Computed properties of GeBiGaSe4 (I-4m2)

GeBiGaSe4 was derived from GeBiSbTe4 (I-4m2; itself made from GeSb2Te4 by substitution) by replacing Te by Se, then replacing Sb by Ga.

Structure relaxed by PBE in our DFT code. Also run on that structure: r2SCAN (our DFT code). Relaxed separately: the machine-learned potential PET-OMat-S.

Computing times, on virtual CPUs of a shared Intel Xeon (Granite Rapids) server
Method | k-points | One run
PBE (our DFT code) | 9×9×9 | 3 min on 1 CPU
r2SCAN (our DFT code) | 9×9×9 | 3.8 min on 1 CPU
PET-OMat-S | n/a | under 1 s on 1 CPU
One run is the wall time to compute the 7-atom cell from scratch, at fixed geometry with those k-points, plus any analysis of its bands, orbitals and charges, which differs between methods.

A machine-learned potential finds that this structure, once disturbed, distorts and gains at least 136 meV per atom. The density of states is a broadened average over interpolated bands, and can be 20% or more from the value at the Fermi level itself.

The crystal is tetragonal (I-4m2). Its primitive cell in JSON:
{"lattice_angstrom": [[-2.8597, 2.8597, 5.4465], [2.8597, -2.8597, 5.4465], [2.8597, 2.8597, -5.4465]], "species": ["Ge", "Ga", "Se", "Se", "Se", "Se", "Bi"], "fractional": [[0.0, 0.0, 0.0], [0.5, 0.5, 0.0], [0.5137, 0.0137, 0.5], [0.2637, 0.2637, 0.0], [0.9863, 0.4863, 0.5], [0.7363, 0.7363, 0.0], [0.25, 0.75, 0.5]]}

Property | Method and value
Formation energy (eV/atom) | PBE gives −0.197, PET-OMat-S gives −0.191
Volume per atom (Å³) | PBE gives 25.45, PET-OMat-S gives 25.37
Density of states at E_F (states/eV per atom) | PBE gives 0.28, r2SCAN gives 0.22
Highest phonon at Γ (cm⁻¹) | PET-OMat-S gives 170

It has no band gap in PBE, and the states at the Fermi level are mainly Se p.

At 0 K, local-orbital LDA in the program CP2K finds it unstable, with imaginary vibration at the zone centre (down to 102i cm⁻¹).